Relaxed structures: NbOBr2

Sheets with different numbers of (100) layers were taken from layered NbOBr2, stacked as in the bulk. Each sheet stands free in vacuum, and its atoms and in-plane lattice relaxed.

NbOBr2 (C2), relaxed in rVV10 (our DFT code):
{"group": "C2", "cell": {"a": 13.897, "b": 3.906, "c": 7.116, "beta": 105.67}, "sites": [["Br", "4c", 0.1352, 0.0411, 0.0698], ["Br", "4c", 0.1586, 0.0363, 0.5858], ["Nb", "4c", 0.0005, 0.003, 0.2851], ["O", "4c", 0.0013, 0.5304, 0.2778]]}

NbOBr2 (C2), relaxed in r2SCAN+D3(BJ)-ATM (our DFT code):
{"group": "C2", "cell": {"a": 14.11, "b": 3.883, "c": 7.022, "beta": 105.35}, "sites": [["Br", "4c", 0.1305, 0.043, 0.0686], ["Br", "4c", 0.1539, 0.0369, 0.5831], ["Nb", "4c", 0.0003, 0.9988, 0.2858], ["O", "4c", 0.0007, 0.5322, 0.2791]]}

A sheet of NbOBr2 (C2), 1 layer, relaxed in HSE06+D3 (VASP):
8
Lattice="3.8737 0 0 0 6.9801 0 0 0 17.2436" pbc="T T F"
Br 3.734 3.49 6.533
Br 3.704 0 6.858
Nb 0.012 1.997 8.622
O 1.805 1.952 8.622
Nb 0.012 4.983 8.622
O 1.805 5.028 8.622
Br 3.704 0 10.386
Br 3.734 3.49 10.711

A sheet of NbOBr2 (C2), 1 layer, relaxed in rVV10 (our DFT code):
8
Lattice="3.9044 0 0 0 7.0899 0 0 0 17.2436" pbc="T T F"
Br 3.766 3.545 6.488
Br 3.743 0 6.813
O 1.832 1.971 8.622
Nb 3.891 2.021 8.622
O 1.832 5.119 8.622
Nb 3.891 5.069 8.622
Br 3.743 0 10.431
Br 3.766 3.545 10.755

A sheet of NbOBr2 (C2), 1 layer, relaxed in r2SCAN+D3(BJ) (our DFT code):
8
Lattice="3.8807 0 0 0 7.007 0 0 0 17.2436" pbc="T T F"
Br 3.74 3.504 6.52
Br 3.714 0 6.845
Nb 0.003 2.002 8.622
O 1.815 1.956 8.622
Nb 0.003 5.005 8.622
O 1.815 5.051 8.622
Br 3.714 0 10.398
Br 3.74 3.504 10.724

A sheet of NbOBr2 (C2), 1 layer, relaxed in r2SCAN+D3(BJ)-ATM (our DFT code):
8
Lattice="3.8823 0 0 0 7.0116 0 0 0 17.2436" pbc="T T F"
Br 3.741 3.506 6.52
Br 3.714 0 6.847
Nb 0.004 2.003 8.622
O 1.815 1.959 8.622
Nb 0.004 5.008 8.622
O 1.815 5.053 8.622
Br 3.714 0 10.396
Br 3.741 3.506 10.723

A sheet of NbOBr2 (C2), 2 layers, relaxed in HSE06+D3 (VASP):
16
Lattice="3.874 0 0 0 6.9815 0 0 0 23.9339" pbc="T T F"
Br 3.736 3.482 6.4
Br 3.704 6.97 6.724
O 1.805 1.939 8.489
Nb 0.013 1.987 8.486
Nb 0.012 4.973 8.489
O 1.804 5.021 8.492
Br 3.705 6.973 10.25
Br 3.731 3.475 10.569
Br 1.794 5.348 13.364
Br 1.768 1.85 13.683
O 3.741 3.802 15.441
Nb 1.949 3.851 15.445
Nb 1.95 6.837 15.448
O 3.742 6.885 15.445
Br 1.767 1.853 17.209
Br 1.799 5.342 17.534

A sheet of NbOBr2 (C2), 2 layers, relaxed in rVV10 (our DFT code):
16
Lattice="3.905 0 0 0 7.1012 0 0 0 23.9339" pbc="T T F"
Br 3.768 3.556 6.477
Br 3.742 7.1 6.802
O 1.834 1.972 8.606
Nb 3.893 2.024 8.606
O 1.832 5.133 8.624
Nb 3.891 5.079 8.612
Br 3.746 0.009 10.422
Br 3.762 3.541 10.733
Br 1.809 5.434 13.201
Br 1.793 1.865 13.512
O 3.785 3.841 15.31
Nb 1.938 3.896 15.322
Nb 1.941 6.951 15.328
O 3.786 7.002 15.327
Br 1.79 1.875 17.132
Br 1.816 5.418 17.457

A sheet of NbOBr2 (C2), 2 layers, relaxed in r2SCAN+D3(BJ) (our DFT code):
16
Lattice="3.8803 0 0 0 7.0118 0 0 0 23.9339" pbc="T T F"
Br 3.741 3.508 6.486
Br 3.712 7.009 6.812
Nb 0.004 2.001 8.584
O 1.816 1.956 8.586
Nb 0.002 5.008 8.589
O 1.815 5.056 8.597
Br 3.715 0.004 10.365
Br 3.736 3.497 10.68
Br 1.796 5.365 13.253
Br 1.775 1.846 13.569
O 3.755 3.806 15.337
Nb 1.942 3.854 15.345
Nb 1.944 6.86 15.35
O 3.756 6.906 15.348
Br 1.772 1.853 17.122
Br 1.801 5.354 17.448

A sheet of NbOBr2 (C2), 2 layers, relaxed in r2SCAN+D3(BJ)-ATM (our DFT code):
16
Lattice="3.8822 0 0 0 7.0155 0 0 0 23.9339" pbc="T T F"
Br 3.742 3.502 6.455
Br 3.714 7.006 6.782
O 1.816 1.949 8.555
Nb 0.004 1.995 8.554
Nb 0.003 5.002 8.558
O 1.815 5.05 8.564
Br 3.717 7.011 10.334
Br 3.738 3.493 10.651
Br 1.797 5.374 13.282
Br 1.776 1.855 13.6
O 3.756 3.816 15.37
Nb 1.944 3.864 15.376
Nb 1.945 6.871 15.38
O 3.757 6.917 15.379
Br 1.773 1.861 17.152
Br 1.801 5.365 17.478
